ZnSiSb2 (Pna21)

ZnSiSb2 was built from ZnSiN2 (Pna21) by replacing N by Sb.

Structure relaxed by r2SCAN in our DFT code. Also run on that structure: the hybrid HSE06 (our DFT code). Relaxed separately: PBEsol (our DFT code).

Computing times, on virtual CPUs of a shared AMD EPYC server
Method | k-points | One run
r2SCAN (our DFT code) | 4×4×4 | 2.8 min on 1 CPU
PBEsol (our DFT code) | 4×4×4 | 2 min on 1 CPU
r2SCAN+D3(BJ) (VASP) | 4×4×4 | not given
HISS (our DFT code) | 2×2×2 | 48 s on 2 CPUs
HSE06 (our DFT code) | 2×2×2 | 42 s on 2 CPUs
One run is the wall time to compute the 16-atom cell from scratch, at fixed geometry with those k-points, plus any analysis of its bands, orbitals and charges, which differs between methods.

Spin-orbit coupling is left out of the properties listed below, though the crystal holds Sb.

The crystal is orthorhombic (Pna21). Its primitive cell in fractional coordinates:
a, b, c = 7.338, 8.534, 7.016 Å; α, β, γ = 90°, 90°, 90°
Sb 0.0764 0.6237 0.3722
Sb 0.9236 0.3763 0.8722
Sb 0.4236 0.1237 0.8722
Sb 0.5764 0.8763 0.3722
Sb 0.0904 0.1251 0.3777
Sb 0.9096 0.8749 0.8777
Sb 0.4096 0.6251 0.8777
Sb 0.5904 0.3749 0.3777
Si 0.0762 0.6272 0.0005
Si 0.9238 0.3728 0.5005
Si 0.4238 0.1272 0.5005
Si 0.5762 0.8728 0.0005
Zn 0.0886 0.1239 0.0018
Zn 0.9114 0.8761 0.5018
Zn 0.4114 0.6239 0.5018
Zn 0.5886 0.3761 0.0018

At 0 K, r2SCAN finds no imaginary vibration at the zone centre.

Band gap (eV): r2SCAN gives 0.65, HSE06 gives 0.96, PBEsol gives 0.36
Formation energy (eV/atom): r2SCAN gives −0.013, PBEsol gives 0.064
Volume per atom (Å³): r2SCAN gives 27.46, PBEsol gives 27.02
Bulk modulus (GPa): PBEsol gives 56

In r2SCAN the valence edge is mainly Sb p. VdW-DF2 in the program VASP disagrees on the volume per atom, giving 31.02 Å³.